Relaxed structures: Ba2STe

In Ba2STe, every Ba atom was replaced by Ca or Sr. Each began in the structure of Ba2STe, and the atoms and the lattice relaxed within its symmetry.

Ba2STe (R3m), relaxed in LDA (GPAW):
{"group": "R3m", "cell": {"a": 4.548, "c": 23.831}, "sites": [["Ba", "3a", 0, 0, 0.0002], ["Ba", "3a", 0, 0, 0.817], ["S", "3a", 0, 0, 0.4075], ["Te", "3a", 0, 0, 0.5757]]}

Ba2STe (R3m), relaxed in AM05 (SIESTA):
{"group": "R3m", "cell": {"a": 4.608, "c": 24.111}, "sites": [["Ba", "3a", 0, 0, 0], ["Ba", "3a", 0, 0, 0.817], ["S", "3a", 0, 0, 0.4078], ["Te", "3a", 0, 0, 0.5755]]}

Ca2STe (R3m), relaxed in r2SCAN (VASP):
{"group": "R3m", "cell": {"a": 4.199, "c": 21.946}, "sites": [["Ca", "3a", 0, 0, 0.0006], ["Ca", "3a", 0, 0, 0.8167], ["S", "3a", 0, 0, 0.4064], ["Te", "3a", 0, 0, 0.5766]]}

Ca2STe (R3m), relaxed in PBEsol (VASP):
{"group": "R3m", "cell": {"a": 4.142, "c": 21.685}, "sites": [["Ca", "3a", 0, 0, 0.1836], ["Ca", "3a", 0, 0, 0.9991], ["S", "3a", 0, 0, 0.5934], ["Te", "3a", 0, 0, 0.4235]]}

Ca2STe (R3m), relaxed in LDA (GPAW):
{"group": "R3m", "cell": {"a": 4.088, "c": 21.409}, "sites": [["Ca", "3a", 0, 0, 0.0009], ["Ca", "3a", 0, 0, 0.8164], ["S", "3a", 0, 0, 0.4065], ["Te", "3a", 0, 0, 0.5765]]}

Ca2STe (R3m), relaxed in AM05 (SIESTA):
{"group": "R3m", "cell": {"a": 4.158, "c": 21.736}, "sites": [["Ca", "3a", 0, 0, 0.0008], ["Ca", "3a", 0, 0, 0.8165], ["S", "3a", 0, 0, 0.4065], ["Te", "3a", 0, 0, 0.5765]]}

Sr2STe (R3m), relaxed in r2SCAN (VASP):
{"group": "R3m", "cell": {"a": 4.423, "c": 23.132}, "sites": [["S", "3a", 0, 0, 0.5931], ["Sr", "3a", 0, 0, 0.1831], ["Sr", "3a", 0, 0, 0.9999], ["Te", "3a", 0, 0, 0.4237]]}

Sr2STe (R3m), relaxed in PBEsol (VASP):
{"group": "R3m", "cell": {"a": 4.362, "c": 22.844}, "sites": [["S", "3a", 0, 0, 0.4071], ["Sr", "3a", 0, 0, 0.0003], ["Sr", "3a", 0, 0, 0.8167], ["Te", "3a", 0, 0, 0.5761]]}

Sr2STe (R3m), relaxed in LDA (GPAW):
{"group": "R3m", "cell": {"a": 4.308, "c": 22.573}, "sites": [["S", "3a", 0, 0, 0.4071], ["Sr", "3a", 0, 0, 0.0004], ["Sr", "3a", 0, 0, 0.8167], ["Te", "3a", 0, 0, 0.5761]]}

Sr2STe (R3m), relaxed in AM05 (SIESTA):
{"group": "R3m", "cell": {"a": 4.381, "c": 22.9}, "sites": [["S", "3a", 0, 0, 0.5928], ["Sr", "3a", 0, 0, 0.1832], ["Sr", "3a", 0, 0, 0.9998], ["Te", "3a", 0, 0, 0.4239]]}

Sr2STe (R3m), held on the lattice of Ba2STe, relaxed in r2SCAN (VASP):
{"group": "R3m", "cell": {"a": 4.659, "c": 24.395}, "sites": [["S", "3a", 0, 0, 0.4069], ["Sr", "3a", 0, 0, 0.8176], ["Sr", "3a", 0, 0, 0.9995], ["Te", "3a", 0, 0, 0.5763]]}

Sr2STe (R3m), held on the lattice of Ba2STe, relaxed in PBEsol (VASP):
{"group": "R3m", "cell": {"a": 4.583, "c": 24.022}, "sites": [["S", "3a", 0, 0, 0.4071], ["Sr", "3a", 0, 0, 0.8173], ["Sr", "3a", 0, 0, 0.9997], ["Te", "3a", 0, 0, 0.5761]]}

Sr2STe (R3m), held on the lattice of Ba2STe, relaxed in LDA (GPAW):
{"group": "R3m", "cell": {"a": 4.548, "c": 23.834}, "sites": [["S", "3a", 0, 0, 0.5929], ["Sr", "3a", 0, 0, 0.0003], ["Sr", "3a", 0, 0, 0.1827], ["Te", "3a", 0, 0, 0.4239]]}

Sr2STe (R3m), held on the lattice of Ba2STe, relaxed in AM05 (SIESTA):
{"group": "R3m", "cell": {"a": 4.609, "c": 24.112}, "sites": [["S", "3a", 0, 0, 0.5925], ["Sr", "3a", 0, 0, 0.0004], ["Sr", "3a", 0, 0, 0.1827], ["Te", "3a", 0, 0, 0.4241]]}
